Relaxed structures: V4GaS8

In V4GaS8, every S atom was replaced by O, Se or Te. Each began in the structure of V4GaS8, and the atoms and the lattice relaxed within its symmetry.

V4GaO8 (F-43m), relaxed in PBEsol (VASP):
{"group": "F-43m", "cell": {"a": 8.021}, "sites": [["Ga", "4a", 0, 0, 0], ["O", "16e", 0.1251, 0.1251, 0.6251], ["O", "16e", 0.1341, 0.1341, 0.1341], ["V", "16e", 0.1107, 0.1107, 0.3893]]}

V4GaTe8 (F-43m), spin-polarized, relaxed in PBEsol (VASP):
{"group": "F-43m", "cell": {"a": 10.818}, "sites": [["Ga", "4a", 0, 0, 0], ["Te", "16e", 0.1344, 0.1344, 0.6344], ["Te", "16e", 0.1389, 0.1389, 0.1389], ["V", "16e", 0.103, 0.103, 0.397]]}

V4GaSe8 (F-43m), held on the lattice of V4GaS8, relaxed in r2SCAN (VASP):
{"group": "F-43m", "cell": {"a": 9.704}, "sites": [["Ga", "4a", 0, 0, 0], ["Se", "16e", 0.136, 0.136, 0.636], ["Se", "16e", 0.1373, 0.1373, 0.1373], ["V", "16e", 0.1024, 0.1024, 0.3976]]}

V4GaSe8 (F-43m), held on the lattice of V4GaS8, relaxed in PBEsol (VASP):
{"group": "F-43m", "cell": {"a": 9.547}, "sites": [["Ga", "4a", 0, 0, 0], ["Se", "16e", 0.1382, 0.1382, 0.6382], ["Se", "16e", 0.1384, 0.1384, 0.1384], ["V", "16e", 0.1022, 0.1022, 0.3978]]}
